Crystal record: La2CoCrO6 (R-3)

The starting structure is that of MgLa2CrO6 (R-3), with Mg replaced by Co.

Method
VASP relaxed the atoms and the lattice in PBE+U, with PBE PAW potentials (O, Cr_pv, Co, La), a 520 eV cutoff, Gaussian smearing of 0.05 eV, U = 3.7 eV on Cr d, U = 3.32 eV on Co d and 5×5×5 k-points along the computed cell's own vectors. r2SCAN was run once at that geometry, with no U, from the same starting spins. Its potential for Cr has the 3p shell in the core. The spins are collinear and spin–orbit coupling is left out, so no moment has an orbital part. An atom's moment is the part within a sphere round it, so the atoms' moments needn't add up to the cell's. In a test, such moments on V to Ni lay typically 0.2 to 0.4 μB from measured ordered moments. In a test, a search of spin orders like the one below ended with antiparallel spins for three in four known antiferromagnets, and with parallel ones for seven in eight ferromagnets.

Computing times, on virtual CPUs of a shared Intel Xeon server
Method | k-points | Work | Runs | Total CPU time
PBE+U (VASP) | 5×5×5 | 1 cell of 10 atoms, relaxed | 12 | 7.8 h
r2SCAN (VASP) | 5×5×5 | 1 cell of 10 atoms, fixed geometry | 1 | 10 min
A total includes any relaxation, mostly from another method's geometry, and further runs for band edges, spin states, other properties or references, whose cells and meshes can differ.

The PBE+U formation energy is against the pure elements, each relaxed by the same method but with no U on Cr or Co. It includes the fitted corrections of Wang et al. (2021) that the Materials Project uses: −0.687 eV for each O, −1.999 eV for each Cr and −1.638 eV for each Co. In a test on known compounds, such values lay typically 0.05 eV per atom from measured enthalpies, and over 0.18 in one case of ten. It doesn't show whether the crystal is stable against other compounds.

Structure
The crystal is trigonal (R-3). Its 10-atom cell in POSCAR format:
La2CoCrO6
1.0
2.7707 1.5997 4.4086
-2.7707 1.5997 4.4086
0 -3.1994 4.4086
O Cr Co La
6 1 1 2
Direct
0.2557 0.6806 0.8112
0.8112 0.2557 0.6806
0.6806 0.8112 0.2557
0.7443 0.3194 0.1888
0.3194 0.1888 0.7443
0.1888 0.7443 0.3194
0 0 0
0.5 0.5 0.5
0.2511 0.2511 0.2511
0.7489 0.7489 0.7489

Spin moments in μB, in the same order of atoms:
PBE+U: 0.00 0.00 0.00 0.00 0.00 0.00 2.89 0.04 0.00 0.00
r2SCAN: 0.00 0.00 0.00 0.00 0.00 0.00 2.81 0.08 0.00 0.00

Results
Property | Method and value
Net spin moment of the 10-atom cell | PBE+U gives 3.00 μB, r2SCAN gives 3.00 μB
Formation energy | PBE+U gives −2.892 eV/atom
Volume | PBE+U gives 11.72 Å³ per atom

In PBE+U the state given has parallel spins, and a gap at the computed k-points. Its spins started with sizes of 4 μB on Cr and 0.6 μB on Co. The crystal was first relaxed from a start with parallel spins, and two other patterns of signs were then tried at that geometry. The first state is the one given. The nearest other had antiparallel spins that cancel, and lay 15 meV per atom of Cr above it. An order that wasn't tried may lie lower. The same was done from high starting moments on Co, which ended 12 meV per atom higher, with up to 3.1 μB on Co. The relaxation kept the symmetry of the atoms and their starting spins. Any distortions of under 0.02 Å were then averaged out.